Orthorhombic Ba2SrZrTi2O9 from first principles

This crystal was derived from Ba2SrTi3O9 (Cmmm; itself made from BaTiO3 by substitution) by replacing 33.3% of the Ti by Hf in an ordered pattern, then replacing Hf by Zr.

PBE: plane-wave DFT (GPAW), gave the structure
MACE-MPA-0: machine-learned potential, relaxed for itself
rSCAN: meta-GGA DFT (Quantum ESPRESSO), at the PBE geometry

Computing times, on virtual CPUs of a shared server
Method | k-points | One run
PBE (GPAW) | 5×5×6 | 5.1 min on 8 CPUs
rSCAN (Quantum ESPRESSO) | 5×5×6 | not given
MACE-MPA-0 | n/a | under 1 s on 1 CPU
One run is the wall time to compute the 15-atom cell from scratch, at fixed geometry with those k-points, plus any analysis of its bands, orbitals and charges, which differs between methods.

A machine-learned potential finds that this structure, once disturbed, distorts and gains at least 8 meV per atom.

{"space_group": "Cmmm (No. 65)", "abc_angstrom": [5.754, 17.224, 4.087], "angles": [90, 90, 90], "sites": [["O", "2d", 0, 0, 0.5], ["O", "8p", 0.2623, 0.0849, 0], ["O", "4j", 0, 0.3339, 0.5], ["O", "4e", 0.25, 0.25, 0], ["Zr", "2a", 0, 0, 0], ["Ti", "4i", 0, 0.3338, 0], ["Sr", "2c", 0, 0.5, 0.5], ["Ba", "4j", 0, 0.1708, 0.5]]}

Zr has 6 O at 2.04 to 2.10 Å; Ti has 6 O at 1.96 to 2.04 Å.

At 0 K, MACE-MPA-0 finds it unstable, with imaginary vibration at the zone centre (down to 270i cm⁻¹).

Band gap (eV): PBE gives 2.07, rSCAN gives 2.56
Formation energy (eV/atom): PBE gives −3.133, MACE-MPA-0 gives −3.271
Volume per atom (Å³): PBE gives 13.50, MACE-MPA-0 gives 13.62
Harmonic-mean electron mass (m_e): PBE gives 0.654, rSCAN gives 0.699

In PBE the gap is indirect; the valence edge is mainly O p; the conduction edge is mainly Ti d. mBJ in the program VASP has no result, as it failed a test of convergence.